Relaxed structures: ZrPd5Ga

One point defect at a time was put into ZrPd5Ga: Pd-on-Ga antisite; Zr vacancy; Pd vacancy (12-fold site). The perfect cell has 28 atoms. Its lattice was held, and the atoms relaxed.

ZrPd5Ga (P4/mmm), relaxed in optPBE-vdW (VASP):
{"group": "P4/mmm", "cell": {"a": 4.063, "c": 7.068}, "sites": [["Ga", "1d", 0.5, 0.5, 0.5], ["Pd", "1c", 0.5, 0.5, 0], ["Pd", "4i", 0, 0.5, 0.2814], ["Zr", "1a", 0, 0, 0]]}

A neutral Pd-on-Ga antisite in ZrPd5Ga (P4/mmm), 28-atom cell, relaxed in r2SCAN (VASP):
{"group": "I4/mmm", "cell": {"a": 8.045, "c": 13.968}, "sites": [["Ga", "2a", 0, 0, 0], ["Ga", "4c", 0, 0.5, 0], ["Pd", "2b", 0, 0, 0.5], ["Pd", "4d", 0, 0.5, 0.25], ["Pd", "4e", 0, 0, 0.2515], ["Pd", "16n", 0, 0.2493, 0.1085], ["Pd", "16n", 0, 0.2552, 0.3881], ["Zr", "8f", 0.25, 0.25, 0.25]]}

A neutral Pd-on-Ga antisite in ZrPd5Ga (P4/mmm), 28-atom cell, relaxed in PBEsol (VASP):
{"group": "I4/mmm", "cell": {"a": 7.982, "c": 13.874}, "sites": [["Ga", "2a", 0, 0, 0], ["Ga", "4c", 0, 0.5, 0], ["Pd", "2b", 0, 0, 0.5], ["Pd", "4d", 0, 0.5, 0.25], ["Pd", "4e", 0, 0, 0.2514], ["Pd", "16n", 0, 0.2494, 0.1089], ["Pd", "16n", 0, 0.2547, 0.3882], ["Zr", "8f", 0.25, 0.25, 0.25]]}

A neutral Pd-on-Ga antisite in ZrPd5Ga (P4/mmm), 28-atom cell, relaxed in optPBE-vdW (VASP):
{"group": "I4/mmm", "cell": {"a": 8.125, "c": 14.137}, "sites": [["Ga", "2a", 0, 0, 0], ["Ga", "4c", 0, 0.5, 0], ["Pd", "2b", 0, 0, 0.5], ["Pd", "4d", 0, 0.5, 0.25], ["Pd", "4e", 0, 0, 0.2515], ["Pd", "16n", 0, 0.2493, 0.1092], ["Pd", "16n", 0, 0.2549, 0.3874], ["Zr", "8f", 0.25, 0.25, 0.25]]}

A neutral Zr vacancy in ZrPd5Ga (P4/mmm), 28-atom cell, relaxed in r2SCAN (VASP):
{"group": "I4/mmm", "cell": {"a": 8.045, "c": 13.968}, "sites": [["Ga", "8f", 0.25, 0.25, 0.25], ["Pd", "8h", 0.2496, 0.2496, 0.5], ["Pd", "16n", 0, 0.2447, 0.1389], ["Pd", "16n", 0, 0.2507, 0.3578], ["Zr", "2b", 0, 0, 0.5], ["Zr", "4c", 0, 0.5, 0]]}

A neutral Zr vacancy in ZrPd5Ga (P4/mmm), 28-atom cell, relaxed in PBEsol (VASP):
{"group": "I4/mmm", "cell": {"a": 7.982, "c": 13.874}, "sites": [["Ga", "8f", 0.25, 0.25, 0.25], ["Pd", "8h", 0.2494, 0.2494, 0.5], ["Pd", "16n", 0, 0.2439, 0.1382], ["Pd", "16n", 0, 0.2509, 0.3581], ["Zr", "2b", 0, 0, 0.5], ["Zr", "4c", 0, 0.5, 0]]}

A neutral Zr vacancy in ZrPd5Ga (P4/mmm), 28-atom cell, relaxed in optPBE-vdW (VASP):
{"group": "I4/mmm", "cell": {"a": 8.125, "c": 14.137}, "sites": [["Ga", "8f", 0.25, 0.25, 0.25], ["Pd", "8h", 0.2491, 0.2491, 0.5], ["Pd", "16n", 0, 0.245, 0.1381], ["Pd", "16n", 0, 0.2506, 0.3584], ["Zr", "2b", 0, 0, 0.5], ["Zr", "4c", 0, 0.5, 0]]}

A neutral Pd vacancy (12-fold site) in ZrPd5Ga (P4/mmm), 28-atom cell, relaxed in r2SCAN (VASP):
{"group": "I4/mmm", "cell": {"a": 8.045, "c": 13.968}, "sites": [["Ga", "4d", 0, 0.5, 0.25], ["Ga", "4e", 0, 0, 0.2495], ["Pd", "2a", 0, 0, 0], ["Pd", "4c", 0, 0.5, 0], ["Pd", "16n", 0, 0.2474, 0.36], ["Pd", "16n", 0, 0.2505, 0.1406], ["Zr", "8h", 0.2472, 0.2472, 0.5]]}

A neutral Pd vacancy (12-fold site) in ZrPd5Ga (P4/mmm), 28-atom cell, relaxed in PBEsol (VASP):
{"group": "I4/mmm", "cell": {"a": 7.982, "c": 13.874}, "sites": [["Ga", "4d", 0, 0.5, 0.25], ["Ga", "4e", 0, 0, 0.2495], ["Pd", "2a", 0, 0, 0], ["Pd", "4c", 0, 0.5, 0], ["Pd", "16n", 0, 0.2477, 0.3602], ["Pd", "16n", 0, 0.2504, 0.1401], ["Zr", "8h", 0.2471, 0.2471, 0.5]]}

A neutral Pd vacancy (12-fold site) in ZrPd5Ga (P4/mmm), 28-atom cell, relaxed in optPBE-vdW (VASP):
{"group": "I4/mmm", "cell": {"a": 8.125, "c": 14.137}, "sites": [["Ga", "4d", 0, 0.5, 0.25], ["Ga", "4e", 0, 0, 0.2498], ["Pd", "2a", 0, 0, 0], ["Pd", "4c", 0, 0.5, 0], ["Pd", "16n", 0, 0.2472, 0.3613], ["Pd", "16n", 0, 0.2504, 0.1401], ["Zr", "8h", 0.2477, 0.2477, 0.5]]}
